Relaxed structures: PtS

Films of PtS with (101) faces were cut to different thicknesses. Each has the bulk's composition, and bare surfaces. The in-plane lattice was held at the bulk's, and all atoms relaxed.

The (101) surface of PtS (P42/mmc), 6.0 Å film, relaxed in PBEsol (VASP):
8
Lattice="6.9919 0 0 0 3.4741 0 0 0 17.5223" pbc="T T F"
S 3.653 0 6.539
Pt 5.083 1.737 7.073
S 6.482 0 7.565
Pt 1.781 0 7.749
Pt 0.033 0 9.773
S 2.324 0 9.958
Pt 3.723 1.737 10.45
S 5.153 0 10.983

The (101) surface of PtS (P42/mmc), 9.0 Å film, relaxed in PBEsol (VASP):
12
Lattice="6.9919 0 0 0 3.4741 0 0 0 20.5372" pbc="T T F"
S 3.883 0 6.575
Pt 1.8 0 7.366
Pt 5.17 1.737 7.362
S 6.545 0 7.993
S 2.207 0 9.549
Pt 0.044 0 10.269
Pt 3.54 1.737 10.269
S 4.873 0 10.988
S 0.535 0 12.544
Pt 5.279 0 13.171
Pt 1.909 1.737 13.175
S 3.197 0 13.962

The (101) surface of PtS (P42/mmc), 12.1 Å film, relaxed in PBEsol (VASP):
16
Lattice="6.9919 0 0 0 3.4741 0 0 0 23.5521" pbc="T T F"
S 3.858 0 6.612
Pt 1.751 0 7.344
Pt 5.116 1.737 7.456
S 6.524 0 8.035
S 2.244 0 9.516
Pt 3.619 1.737 10.108
Pt 0.079 0 10.28
S 4.884 0 10.977
S 0.469 0 12.576
Pt 5.275 0 13.272
Pt 1.734 1.737 13.444
S 3.109 0 14.036
S 5.821 0 15.517
Pt 0.237 1.737 16.096
Pt 3.602 0 16.208
S 1.495 0 16.94
